Relaxed structures: CuTaS3

Biaxial strain was applied to CuTaS3 in the (001) plane. Positive strain is tensile. The atoms and the rest of the lattice relaxed, so that the only stress is the imposed one.

CuTaS3 (Pnma), +0.5% biaxial strain in the (001) plane, relaxed in r2SCAN (VASP):
{"group": "Pnma", "cell": {"a": 9.6, "b": 3.531, "c": 11.817}, "sites": [["Cu", "4c", 0.2262, 0.25, 0.2882], ["S", "4c", 0.0808, 0.75, 0.9012], ["S", "4c", 0.0822, 0.75, 0.3252], ["S", "4c", 0.2266, 0.75, 0.6], ["Ta", "4c", 0.1047, 0.75, 0.133]]}

CuTaS3 (Pnma), +0.5% biaxial strain in the (001) plane, relaxed in PBEsol (VASP):
{"group": "Pnma", "cell": {"a": 9.428, "b": 3.486, "c": 11.642}, "sites": [["Cu", "4c", 0.2244, 0.25, 0.288], ["S", "4c", 0.0782, 0.75, 0.3273], ["S", "4c", 0.0823, 0.75, 0.9025], ["S", "4c", 0.2197, 0.75, 0.5991], ["Ta", "4c", 0.1069, 0.75, 0.1315]]}

CuTaS3 (Pnma), +1% biaxial strain in the (001) plane, relaxed in r2SCAN (VASP):
{"group": "Pnma", "cell": {"a": 9.648, "b": 3.548, "c": 11.769}, "sites": [["Cu", "4c", 0.2251, 0.25, 0.2891], ["S", "4c", 0.0804, 0.75, 0.9006], ["S", "4c", 0.0824, 0.75, 0.3263], ["S", "4c", 0.2287, 0.75, 0.6], ["Ta", "4c", 0.1041, 0.75, 0.1332]]}

CuTaS3 (Pnma), +1.5% biaxial strain in the (001) plane, relaxed in r2SCAN (VASP):
{"group": "Pnma", "cell": {"a": 9.695, "b": 3.566, "c": 11.742}, "sites": [["Cu", "4c", 0.2266, 0.25, 0.2885], ["S", "4c", 0.079, 0.75, 0.8998], ["S", "4c", 0.085, 0.75, 0.3263], ["S", "4c", 0.2296, 0.75, 0.5988], ["Ta", "4c", 0.105, 0.75, 0.1328]]}

CuTaS3 (Pnma), +1.5% biaxial strain in the (001) plane, relaxed in PBEsol (VASP):
{"group": "Pnma", "cell": {"a": 9.522, "b": 3.521, "c": 11.551}, "sites": [["Cu", "4c", 0.2236, 0.25, 0.2888], ["S", "4c", 0.0802, 0.75, 0.329], ["S", "4c", 0.0809, 0.75, 0.901], ["S", "4c", 0.2234, 0.75, 0.5982], ["Ta", "4c", 0.1066, 0.75, 0.1316]]}

CuTaS3 (Pnma), +1.5% biaxial strain in the (001) plane, other dimensions held, relaxed in r2SCAN (VASP):
{"group": "Pnma", "cell": {"a": 9.695, "b": 3.566, "c": 11.893}, "sites": [["Cu", "4c", 0.2296, 0.25, 0.2857], ["S", "4c", 0.0785, 0.75, 0.8999], ["S", "4c", 0.0876, 0.75, 0.3231], ["S", "4c", 0.2289, 0.75, 0.5978], ["Ta", "4c", 0.1056, 0.75, 0.1321]]}

CuTaS3 (Pnma), +1.5% biaxial strain in the (001) plane, other dimensions held, relaxed in PBEsol (VASP):
{"group": "Pnma", "cell": {"a": 9.522, "b": 3.521, "c": 11.688}, "sites": [["Cu", "4c", 0.2262, 0.25, 0.2865], ["S", "4c", 0.0805, 0.75, 0.9013], ["S", "4c", 0.0825, 0.75, 0.3259], ["S", "4c", 0.2226, 0.75, 0.5974], ["Ta", "4c", 0.1072, 0.75, 0.1308]]}
